Relaxed structures: Ca2PbF6

Films of Ca2PbF6 with (10-10) faces were cut to different thicknesses. Each has the bulk's composition, and bare surfaces. Indices refer to the conventional cell of the ordered crystal (P-3m1). On the cubic axes of the simpler crystal in which Ca and Pb aren't told apart, (10-10) is of the type {211}. The in-plane lattice was held at the bulk's, and all atoms relaxed.

The (10-10) surface of Ca2PbF6 (P-3m1), 3.5 Å film, relaxed in PBE (Quantum ESPRESSO):
9
Lattice="4.0172 0 0 0 9.8399 0 0 0 15.3199" pbc="T T F"
F 0 4.699 6.327
F 0 1.185 6.816
F 2.009 7.451 6.816
Ca 0 6.597 7.41
Pb 2.009 0 7.66
Ca 0 3.243 7.909
F 2.009 2.389 8.504
F 0 8.655 8.504
F 0 5.141 8.993

The (10-10) surface of Ca2PbF6 (P-3m1), 7.0 Å film, relaxed in PBE (Quantum ESPRESSO):
18
Lattice="4.0172 0 0 0 9.8399 0 0 0 18.7998" pbc="T T F"
F 0 1.071 6.443
F 0 5.294 6.601
Ca 0 3.236 7.084
F 2.009 7.461 7.591
Pb 2.009 9.798 7.574
F 2.009 2.704 7.814
Ca 0 6.474 8.475
F 0 8.979 8.871
F 0 4.059 9.164
F 2.009 5.781 9.636
F 2.009 0.861 9.929
Ca 2.009 3.366 10.325
F 0 7.136 10.986
Pb 0 0.042 11.226
F 0 2.378 11.209
Ca 2.009 6.604 11.716
F 2.009 4.546 12.198
F 2.009 8.769 12.356

The (10-10) surface of Ca2PbF6 (P-3m1), 10.4 Å film, relaxed in PBE (Quantum ESPRESSO):
27
Lattice="4.0172 0 0 0 9.8399 0 0 0 22.2797" pbc="T T F"
F 0 1.161 6.337
F 0 5.411 6.708
Ca 0 3.31 6.996
Pb 2.009 9.798 7.475
F 2.009 2.768 7.717
F 2.009 7.446 7.86
Ca 0 6.511 8.669
F 0 9.097 8.685
F 0 3.998 9.138
F 2.009 0.962 9.838
F 2.009 5.667 9.931
Ca 2.009 3.348 10.198
F 0 7.334 10.928
Pb 0 0 11.14
F 0 2.506 11.352
Ca 2.009 6.492 12.081
F 2.009 4.173 12.349
F 2.009 8.878 12.442
F 0 5.842 13.142
F 0 0.743 13.595
Ca 0 3.329 13.611
F 2.009 2.394 14.42
F 2.009 7.072 14.563
Pb 2.009 0.042 14.804
Ca 0 6.529 15.283
F 0 4.429 15.572
F 0 8.679 15.942

The (10-10) surface of Ca2PbF6 (P-3m1), 13.9 Å film, relaxed in PBE (Quantum ESPRESSO):
36
Lattice="4.0172 0 0 0 9.8399 0 0 0 25.7596" pbc="T T F"
F 0 1.168 6.372
F 0 5.459 6.723
Ca 0 3.351 6.97
Pb 2.009 9.778 7.463
F 2.009 2.829 7.676
F 2.009 7.431 7.935
Ca 0 6.496 8.733
F 0 9.058 8.69
F 0 4.04 9.113
F 2.009 0.992 9.731
F 2.009 5.664 10.021
Ca 2.009 3.363 10.167
F 0 7.279 11.055
Pb 0 9.828 11.069
F 0 2.542 11.294
Ca 2.009 6.497 12.209
F 2.009 8.916 12.222
F 2.009 4.11 12.391
F 0 5.73 13.369
F 0 0.924 13.538
Ca 0 3.343 13.55
F 2.009 7.298 14.466
Pb 2.009 0.012 14.691
F 2.009 2.561 14.704
Ca 0 6.477 15.593
F 0 4.176 15.738
F 0 8.848 16.028
F 2.009 5.8 16.647
Ca 2.009 3.344 17.027
F 2.009 0.782 17.07
F 0 2.409 17.824
F 0 7.011 18.083
Pb 0 0.062 18.296
Ca 2.009 6.489 18.79
F 2.009 4.381 19.037
F 2.009 8.672 19.387
